Relaxed structures: Ti2AlN

In Ti2AlN, one Al atom in 8 was replaced by Na or Ta. All runs used one cell of 32 atoms, in which the atoms and the lattice relaxed.

Ti2AlN (P63/mmc), relaxed in HISS+SOC:
{"group": "P6_3/mmc", "cell": {"a": 2.952, "c": 13.531}, "sites": [["Al", "2c", "1/3", "2/3", 0.25], ["N", "2a", 0, 0, 0], ["Ti", "4f", "1/3", "2/3", 0.5853]]}

Na substituting for Al in Ti2AlN (P63/mmc), 1 in 8, relaxed in r2SCAN:
{"group": "P-6m2", "cell": {"a": 5.987, "c": 13.738}, "sites": [["Al", "1f", "2/3", "1/3", 0.5], ["Al", "3j", 0.0029, 0.5015, 0], ["Al", "3k", 0.1668, 0.3335, 0.5], ["N", "2h", "1/3", "2/3", 0.2519], ["N", "6n", 0.3346, 0.1673, 0.2528], ["Na", "1a", 0, 0, 0], ["Ti", "2g", 0, 0, 0.337], ["Ti", "2i", "2/3", "1/3", 0.1659], ["Ti", "6n", 0.167, 0.334, 0.1707], ["Ti", "6n", 0.5007, 0.0014, 0.3373]]}

Na substituting for Al in Ti2AlN (P63/mmc), 1 in 8, relaxed in PBEsol:
{"group": "P-6m2", "cell": {"a": 5.96, "c": 13.651}, "sites": [["Al", "1f", "2/3", "1/3", 0.5], ["Al", "3j", 0.002, 0.501, 0], ["Al", "3k", 0.1665, 0.333, 0.5], ["N", "2h", "1/3", "2/3", 0.2524], ["N", "6n", 0.3346, 0.1673, 0.2526], ["Na", "1a", 0, 0, 0], ["Ti", "2g", 0, 0, 0.3362], ["Ti", "2i", "2/3", "1/3", 0.1667], ["Ti", "6n", 0.1677, 0.3353, 0.1712], ["Ti", "6n", 0.5007, 0.0015, 0.3367]]}

Na substituting for Al in Ti2AlN (P63/mmc), 1 in 8, relaxed in r2SCAN+SOC:
{"group": "P-6m2", "cell": {"a": 5.987, "c": 13.735}, "sites": [["Al", "1f", "2/3", "1/3", 0.5], ["Al", "3j", 0.0037, 0.5019, 0], ["Al", "3k", 0.1667, 0.3335, 0.5], ["N", "2h", "1/3", "2/3", 0.2516], ["N", "6n", 0.3346, 0.1673, 0.2528], ["Na", "1a", 0, 0, 0], ["Ti", "2g", 0, 0, 0.3371], ["Ti", "2i", "2/3", "1/3", 0.1659], ["Ti", "6n", 0.1669, 0.3339, 0.1707], ["Ti", "6n", 0.5006, 0.0013, 0.3372]]}

Na substituting for Al in Ti2AlN (P63/mmc), 1 in 8, relaxed in HSE06:
{"group": "P-6m2", "cell": {"a": 5.964, "c": 13.665}, "sites": [["Al", "1f", "2/3", "1/3", 0.5], ["Al", "3j", 0.0027, 0.5014, 0], ["Al", "3k", 0.1671, 0.3342, 0.5], ["N", "2h", "1/3", "2/3", 0.2512], ["N", "6n", 0.3345, 0.1673, 0.2529], ["Na", "1a", 0, 0, 0], ["Ti", "2g", 0, 0, 0.337], ["Ti", "2i", "2/3", "1/3", 0.1665], ["Ti", "6n", 0.1663, 0.3326, 0.1711], ["Ti", "6n", 0.5006, 0.0011, 0.3371]]}

Na substituting for Al in Ti2AlN (P63/mmc), 1 in 8, relaxed in HISS+SOC:
{"group": "P-6m2", "cell": {"a": 5.936, "c": 13.633}, "sites": [["Al", "1f", "2/3", "1/3", 0.5], ["Al", "3j", 0.0029, 0.5014, 0], ["Al", "3k", 0.1673, 0.3346, 0.5], ["N", "2h", "1/3", "2/3", 0.2508], ["N", "6n", 0.3345, 0.1673, 0.2529], ["Na", "1a", 0, 0, 0], ["Ti", "2g", 0, 0, 0.3373], ["Ti", "2i", "2/3", "1/3", 0.1664], ["Ti", "6n", 0.1658, 0.3315, 0.1708], ["Ti", "6n", 0.5005, 0.0011, 0.3374]]}

Ta substituting for Al in Ti2AlN (P63/mmc), 1 in 8, relaxed in r2SCAN:
{"group": "P-6m2", "cell": {"a": 5.943, "c": 13.737}, "sites": [["Al", "1f", "2/3", "1/3", 0.5], ["Al", "3j", 0.0118, 0.5059, 0], ["Al", "3k", 0.1666, 0.3332, 0.5], ["N", "2h", "1/3", "2/3", 0.2537], ["N", "6n", 0.3347, 0.1673, 0.2516], ["Ta", "1a", 0, 0, 0], ["Ti", "2g", 0, 0, 0.3372], ["Ti", "2i", "2/3", "1/3", 0.1628], ["Ti", "6n", 0.1665, 0.3329, 0.1674], ["Ti", "6n", 0.5006, 0.0012, 0.3368]]}

Ta substituting for Al in Ti2AlN (P63/mmc), 1 in 8, relaxed in PBEsol:
{"group": "P-6m2", "cell": {"a": 5.914, "c": 13.644}, "sites": [["Al", "1f", "2/3", "1/3", 0.5], ["Al", "3j", 0.0096, 0.5048, 0], ["Al", "3k", 0.1666, 0.3332, 0.5], ["N", "2h", "1/3", "2/3", 0.2532], ["N", "6n", 0.3346, 0.1673, 0.2514], ["Ta", "1a", 0, 0, 0], ["Ti", "2g", 0, 0, 0.3363], ["Ti", "2i", "2/3", "1/3", 0.164], ["Ti", "6n", 0.1663, 0.3326, 0.1674], ["Ti", "6n", 0.5006, 0.0012, 0.3361]]}

Ta substituting for Al in Ti2AlN (P63/mmc), 1 in 8, relaxed in r2SCAN+SOC:
{"group": "P-6m2", "cell": {"a": 5.942, "c": 13.74}, "sites": [["Al", "1f", "2/3", "1/3", 0.5], ["Al", "3j", 0.0114, 0.5057, 0], ["Al", "3k", 0.1666, 0.3332, 0.5], ["N", "2h", "1/3", "2/3", 0.2537], ["N", "6n", 0.3346, 0.1673, 0.2516], ["Ta", "1a", 0, 0, 0], ["Ti", "2g", 0, 0, 0.3372], ["Ti", "2i", "2/3", "1/3", 0.1628], ["Ti", "6n", 0.1664, 0.3329, 0.1674], ["Ti", "6n", 0.5006, 0.0012, 0.3368]]}

Ta substituting for Al in Ti2AlN (P63/mmc), 1 in 8, relaxed in HSE06:
{"group": "P-6m2", "cell": {"a": 5.919, "c": 13.683}, "sites": [["Al", "1f", "2/3", "1/3", 0.5], ["Al", "3j", 0.0114, 0.5057, 0], ["Al", "3k", 0.1666, 0.3333, 0.5], ["N", "2h", "1/3", "2/3", 0.2539], ["N", "6n", 0.3347, 0.1673, 0.2517], ["Ta", "1a", 0, 0, 0], ["Ti", "2g", 0, 0, 0.3373], ["Ti", "2i", "2/3", "1/3", 0.1634], ["Ti", "6n", 0.1666, 0.3333, 0.1682], ["Ti", "6n", 0.5006, 0.0012, 0.337]]}

Ta substituting for Al in Ti2AlN (P63/mmc), 1 in 8, relaxed in HISS+SOC:
{"group": "P-6m2", "cell": {"a": 5.897, "c": 13.641}, "sites": [["Al", "1f", "2/3", "1/3", 0.5], ["Al", "3j", 0.0122, 0.5061, 0], ["Al", "3k", 0.1666, 0.3332, 0.5], ["N", "2h", "1/3", "2/3", 0.2543], ["N", "6n", 0.3346, 0.1673, 0.2516], ["Ta", "1a", 0, 0, 0], ["Ti", "2g", 0, 0, 0.3378], ["Ti", "2i", "2/3", "1/3", 0.1628], ["Ti", "6n", 0.167, 0.334, 0.1683], ["Ti", "6n", 0.5006, 0.0013, 0.3374]]}
